Relaxed structures: InGaPAs

Biaxial strain was applied to InGaPAs in the (0001) plane. Positive strain is tensile. Indices refer to the conventional cell of the ordered crystal (P3m1). The atoms and the rest of the lattice relaxed, so that the only stress is the imposed one.

InGaPAs (P3m1), -1.2% biaxial strain in the (0001) plane, relaxed in PBEsol (VASP):
{"group": "P3m1", "cell": {"a": 4.008, "c": 6.782}, "sites": [["As", "1c", "2/3", "1/3", 0.1457], ["Ga", "1c", "2/3", "1/3", 0.5064], ["In", "1a", 0, 0, 0.9875], ["P", "1a", 0, 0, 0.6125]]}

InGaPAs (P3m1), +1.2% biaxial strain in the (0001) plane, relaxed in PBEsol (VASP):
{"group": "P3m1", "cell": {"a": 4.105, "c": 6.705}, "sites": [["As", "1c", "2/3", "1/3", 0.1419], ["Ga", "1c", "2/3", "1/3", 0.5078], ["In", "1a", 0, 0, 0.9914], ["P", "1a", 0, 0, 0.6109]]}

InGaPAs (P3m1), +2.4% biaxial strain in the (0001) plane, relaxed in PBEsol (VASP):
{"group": "P3m1", "cell": {"a": 4.154, "c": 6.669}, "sites": [["As", "1c", "2/3", "1/3", 0.14], ["Ga", "1c", "2/3", "1/3", 0.5085], ["In", "1a", 0, 0, 0.9933], ["P", "1a", 0, 0, 0.6102]]}

InGaPAs (P3m1), +2.4% biaxial strain in the (0001) plane, other dimensions held, relaxed in PBEsol (VASP):
{"group": "P3m1", "cell": {"a": 4.154, "c": 6.741}, "sites": [["As", "1c", "2/3", "1/3", 0.1407], ["Ga", "1c", "2/3", "1/3", 0.5075], ["In", "1a", 0, 0, 0.9926], ["P", "1a", 0, 0, 0.6112]]}
